Relaxed structures: NiCl2

In a sheet of NiCl2, every Ni atom was replaced by Mg, Fe, Co or Zn. Each began in the structure of NiCl2, and the atoms and the in-plane lattice relaxed within its symmetry.

A sheet of ZnCl2, held on the lattice of NiCl2, relaxed in PBEsol (Quantum ESPRESSO):
3
Lattice="3.4169 0 0 -1.7084 2.9591 0 0 0 15.6186" pbc="T T F"
Cl 1.708 0.986 6.405
Zn 0 0 7.809
Cl 0 1.973 9.214
